Relaxed structures: MgZn4O5

In MgZn4O5, every O atom was replaced by S or Se. Each began in the structure of MgZn4O5, and the atoms and the lattice relaxed within its symmetry.

MgZn4O5 (I-4), relaxed in r2SCAN (our DFT code):
{"group": "I-4", "cell": {"a": 7.198, "c": 4.553}, "sites": [["Mg", "2b", 0, 0, 0.5], ["O", "2c", 0, 0.5, 0.25], ["O", "8g", 0.0998, 0.8012, 0.7491], ["Zn", "8g", 0.1, 0.3001, 0.9983]]}

MgZn4O5 (I-4), relaxed in r2SCAN+D3(BJ)-ATM (our DFT code):
{"group": "I-4", "cell": {"a": 7.181, "c": 4.543}, "sites": [["Mg", "2b", 0, 0, 0.5], ["O", "2c", 0, 0.5, 0.25], ["O", "8g", 0.0998, 0.8013, 0.749], ["Zn", "8g", 0.1, 0.3001, 0.9983]]}

MgZn4O5 (I-4), relaxed in LDA (SIESTA):
{"group": "I-4", "cell": {"a": 7.114, "c": 4.509}, "sites": [["Mg", "2b", 0, 0, 0.5], ["O", "2c", 0, 0.5, 0.25], ["O", "8g", 0.1007, 0.7997, 0.7511], ["Zn", "8g", 0.0996, 0.3004, 0.9989]]}

MgZn4S5 (I-4), relaxed in r2SCAN+D3(BJ)-ATM (our DFT code):
{"group": "I-4", "cell": {"a": 8.572, "c": 5.427}, "sites": [["Mg", "2b", 0, 0, 0.5], ["S", "2c", 0, 0.5, 0.25], ["S", "8g", 0.1038, 0.7946, 0.7598], ["Zn", "8g", 0.0994, 0.3025, 0.9991]]}

MgZn4S5 (I-4), relaxed in LDA (SIESTA):
{"group": "I-4", "cell": {"a": 8.474, "c": 5.369}, "sites": [["Mg", "2b", 0, 0, 0.5], ["S", "2c", 0, 0.5, 0.25], ["S", "8g", 0.1049, 0.793, 0.7626], ["Zn", "8g", 0.0994, 0.3033, 0.9993]]}

MgZn4Se5 (I-4), relaxed in r2SCAN+D3(BJ)-ATM (our DFT code):
{"group": "I-4", "cell": {"a": 9.008, "c": 5.703}, "sites": [["Mg", "2b", 0, 0, 0.5], ["Se", "2c", 0, 0.5, 0.25], ["Se", "8g", 0.1038, 0.7946, 0.76], ["Zn", "8g", 0.0996, 0.3026, 0.9991]]}

MgZn4Se5 (I-4), relaxed in LDA (SIESTA):
{"group": "I-4", "cell": {"a": 8.904, "c": 5.653}, "sites": [["Mg", "2b", 0, 0, 0.5], ["Se", "2c", 0, 0.5, 0.25], ["Se", "8g", 0.1045, 0.7927, 0.7627], ["Zn", "8g", 0.0998, 0.303, 0.0002]]}
